Monoclinic Fe3Cu2Co2 from first principles

This crystal was modelled from Ru3Rh2Co2 (C2/m; itself made from Co by substitution) by replacing Rh by Cu, then replacing Ru by Fe.

Method
PBEsol: plane-wave DFT (VASP), gave the structure
MACE-MPA-0: machine-learned potential, relaxed for itself
r2SCAN: meta-GGA DFT (Quantum ESPRESSO), at the PBEsol geometry
MS1: meta-GGA DFT (VASP), at the PBEsol geometry

Computing times, on virtual CPUs of a shared Intel Xeon server
Method | k-points | One run
PBEsol (VASP) | 13×13×6 | not given
r2SCAN (Quantum ESPRESSO) | 13×13×6 | 46 min on 16 CPUs
MS1 (VASP) | 13×13×6 | not given
MACE-MPA-0 | n/a | under 1 s on 1 CPU
One run is the wall time to compute the 7-atom cell from scratch, at fixed geometry with those k-points, plus any analysis of its bands, orbitals and charges, which differs between methods.

MS1 is a meta-GGA “made simple”, with one fitted parameter. The density of states is a broadened average over interpolated bands, and can be 20% or more from the value at the Fermi level itself. The spins were started parallel, and another order may lie lower.

Structure
Monoclinic, C2/m (No. 12), with a = 11.089 Å, b = 2.488 Å, c = 6.023 Å, β = 112.1°
Co 4i (0.1453, 0, 0.430)
Fe 4i (0.4291, 0, 0.295), 2a (0, 0, 0)
Cu 4i (0.7134, 0, 0.141)

Stability
At 0 K, MACE-MPA-0 finds no imaginary vibration in a supercell of 28 atoms. In PBEsol it is unstable against its elements.

Properties
Formation energy (eV/atom): PBEsol gives 0.117, MACE-MPA-0 gives 0.100
Spin moment per atom (μB): PBEsol gives 1.49, r2SCAN gives 1.73, MS1 gives 1.63
Volume per atom (Å³): PBEsol gives 11.00, MACE-MPA-0 gives 11.70
Bulk modulus (GPa): MACE-MPA-0 gives 151
Density of states at E_F (states/eV per atom): PBEsol gives 0.85, r2SCAN gives 0.66, MS1 gives 0.54

It has no band gap in PBEsol, and the states at the Fermi level are mainly Fe d and Co d.